In2BiSbSe2S2 (P21/m)

This crystal was built from Tl2BiSbS4 (C2/m; itself made from TlBiSe2 by substitution) by replacing Tl by In, then making a 2 + 2 superlattice of S and Se (100) planes ({0001} on the underlying hexagonal axes).

The geometry is from PBEsol (GPAW, 550 eV cutoff) under symmetry constraints. Values from the machine-learned potential PET-OMat-S follow a separate relaxation.

Computing times, on virtual CPUs of a shared server
Method | k-points | One run
PBEsol (GPAW) | 6×4×2 | 2.6 min on 6 CPUs
r2SCAN (VASP) | 6×4×2 | not given
PET-OMat-S | n/a | under 1 s on 1 CPU
One run is the wall time to compute the 16-atom cell from scratch, at fixed geometry with those k-points, plus any analysis of its bands, orbitals and charges, which differs between methods.

The formation energy's elemental references include the S8 molecule.

Monoclinic, P21/m (No. 11), with a = 7.137 Å, b = 4.111 Å, c = 13.969 Å, β = 99.8°
Se 2e (0.375, 1/4, 0.3613), 2e (0.135, 1/4, 0.6367)
S 2e (0.618, 1/4, 0.1283), 2e (0.135, 3/4, 0.1258)
Sb 2e (0.495, 3/4, 0.2381)
In 2e (0.249, 3/4, 0.4964), 2e (0.250, 1/4, 0.9972)
Bi 2e (0.997, 1/4, 0.2397)

Bi has 3 S at 2.88 and 3 Se at 2.94 Å; Sb has 3 S at 2.77 to 2.79 and 3 Se at 2.90 to 2.91 Å.

At 0 K, PET-OMat-S finds a vibration that is very soft or unstable.

Property | Method and value
Formation energy (eV/atom) | PBEsol gives −0.336, PET-OMat-S gives −0.326
Volume per atom (Å³) | PBEsol gives 25.24, PET-OMat-S gives 27.58

It has no band gap in PBEsol.